Crystal record: BaSrPd4P4 (C2/m)

This crystal was derived from BaSrPd4As4 (C2/m; itself made from BaNi2As2 by substitution) by replacing As by P.

We optimised the atoms and lattice with plane-wave PBE, keeping the symmetry. For comparison we relaxed it with the machine-learned potential PET-OMAD-S.

Computing times, on virtual CPUs of a shared Intel Xeon (Granite Rapids) server
Method | k-points | One run
PBE | 8×8×4 | 69 s on 1 CPU
r2SCAN | 8×8×4 | 3.9 min on 1 CPU
PET-OMAD-S | n/a | under 1 s on 1 CPU
One run is the wall time to compute the 10-atom cell from scratch, at fixed geometry with those k-points, plus any analysis of its bands, orbitals and charges, which differs between methods.

The density of states is a broadened average over interpolated bands, and can be 20% or more from the value at the Fermi level itself. The formation energy's elemental references include orthorhombic P.

The crystal is monoclinic (C2/m). Its primitive cell in extended XYZ format, in Å:
10
Lattice="5.3576 -2.1665 -0.4283 5.3576 2.1665 -0.4283 -2.8543 0 8.2317" pbc="T T T"
P 5.751 0 1.984
P 3.596 0 1.216
P 4.265 0 6.159
P 2.109 0 5.391
Sr 0 0 0
Pd 1.602 0 2.78
Pd 7.677 0 0.346
Pd 0.184 0 7.029
Pd 6.259 0 4.595
Ba -1.427 0 4.116

Method | Formation energy (eV/atom) | Volume per atom (Å³) | Bulk modulus (GPa) | Density of states at E_F (states/eV per atom)
PBE | −0.803 | 18.58 | n/a | 0.41
PET-OMAD-S | −0.847 | 17.77 | 109 | n/a

It has no band gap in PBE, and the states at the Fermi level are mainly Pd d and P p.

At 0 K, PET-OMAD-S finds no imaginary vibration in a supercell of 80 atoms.